Relaxed structures: Hf4MoGa

In Hf4MoGa, every Hf atom was replaced by Ti, Zr or Nb. Each began in the structure of Hf4MoGa, and the atoms and the lattice relaxed within its symmetry.

Hf4MoGa (P4/mcc), relaxed in OFR2 (VASP):
{"group": "P4/mcc", "cell": {"a": 6.665, "c": 5.266}, "sites": [["Ga", "2c", 0.5, 0.5, 0.25], ["Hf", "8m", 0.1565, 0.3417, 0], ["Mo", "2a", 0, 0, 0.25]]}

Ti4MoGa (P4/mcc), relaxed in PBEsol (our DFT code):
{"group": "P4/mcc", "cell": {"a": 6.253, "c": 5.071}, "sites": [["Ga", "2c", 0.5, 0.5, 0.25], ["Mo", "2a", 0, 0, 0.25], ["Ti", "8m", 0.1545, 0.3454, 0]]}

Ti4MoGa (P4/mcc), relaxed in OFR2 (VASP):
{"group": "P4/mcc", "cell": {"a": 6.282, "c": 5.067}, "sites": [["Ga", "2c", 0.5, 0.5, 0.25], ["Mo", "2a", 0, 0, 0.25], ["Ti", "8m", 0.1555, 0.3461, 0]]}

Ti4MoGa (P4/mcc), relaxed in HSE06 (our DFT code):
{"group": "P4/mcc", "cell": {"a": 6.33, "c": 5.028}, "sites": [["Ga", "2c", 0.5, 0.5, 0.25], ["Mo", "2a", 0, 0, 0.25], ["Ti", "8m", 0.1545, 0.3469, 0]]}

Zr4MoGa (P4/mcc), relaxed in PBEsol (our DFT code):
{"group": "P4/mcc", "cell": {"a": 6.726, "c": 5.309}, "sites": [["Ga", "2c", 0.5, 0.5, 0.25], ["Mo", "2a", 0, 0, 0.25], ["Zr", "8m", 0.1567, 0.3409, 0]]}

Zr4MoGa (P4/mcc), relaxed in OFR2 (VASP):
{"group": "P4/mcc", "cell": {"a": 6.757, "c": 5.327}, "sites": [["Ga", "2c", 0.5, 0.5, 0.25], ["Mo", "2a", 0, 0, 0.25], ["Zr", "8m", 0.1572, 0.3412, 0]]}

Zr4MoGa (P4/mcc), relaxed in HSE06 (our DFT code):
{"group": "P4/mcc", "cell": {"a": 6.811, "c": 5.318}, "sites": [["Ga", "2c", 0.5, 0.5, 0.25], ["Mo", "2a", 0, 0, 0.25], ["Zr", "8m", 0.1562, 0.3414, 0]]}

Nb4MoGa (P4/mcc), relaxed in PBEsol (our DFT code):
{"group": "P4/mcc", "cell": {"a": 6.366, "c": 5.131}, "sites": [["Ga", "2c", 0.5, 0.5, 0.25], ["Mo", "2a", 0, 0, 0.25], ["Nb", "8m", 0.1572, 0.3494, 0]]}

Nb4MoGa (P4/mcc), relaxed in OFR2 (VASP):
{"group": "P4/mcc", "cell": {"a": 6.374, "c": 5.146}, "sites": [["Ga", "2c", 0.5, 0.5, 0.25], ["Mo", "2a", 0, 0, 0.25], ["Nb", "8m", 0.1579, 0.3497, 0]]}

Nb4MoGa (P4/mcc), relaxed in HSE06 (our DFT code):
{"group": "P4/mcc", "cell": {"a": 6.402, "c": 5.164}, "sites": [["Ga", "2c", 0.5, 0.5, 0.25], ["Mo", "2a", 0, 0, 0.25], ["Nb", "8m", 0.1579, 0.3482, 0]]}

Nb4MoGa (P4/mcc), held on the lattice of Hf4MoGa, relaxed in r2SCAN (our DFT code):
{"group": "P4/mcc", "cell": {"a": 6.718, "c": 5.303}, "sites": [["Ga", "2c", 0.5, 0.5, 0.25], ["Mo", "2a", 0, 0, 0.25], ["Nb", "8m", 0.1558, 0.3445, 0]]}

Nb4MoGa (P4/mcc), held on the lattice of Hf4MoGa, relaxed in PBEsol (our DFT code):
{"group": "P4/mcc", "cell": {"a": 6.665, "c": 5.258}, "sites": [["Ga", "2c", 0.5, 0.5, 0.25], ["Mo", "2a", 0, 0, 0.25], ["Nb", "8m", 0.1549, 0.3448, 0]]}

Nb4MoGa (P4/mcc), held on the lattice of Hf4MoGa, relaxed in OFR2 (VASP):
{"group": "P4/mcc", "cell": {"a": 6.665, "c": 5.266}, "sites": [["Ga", "2c", 0.5, 0.5, 0.25], ["Mo", "2a", 0, 0, 0.25], ["Nb", "8m", 0.1557, 0.3456, 0]]}

Nb4MoGa (P4/mcc), held on the lattice of Hf4MoGa, relaxed in HSE06 (our DFT code):
{"group": "P4/mcc", "cell": {"a": 6.758, "c": 5.291}, "sites": [["Ga", "2c", 0.5, 0.5, 0.25], ["Mo", "2a", 0, 0, 0.25], ["Nb", "8m", 0.154, 0.3417, 0]]}
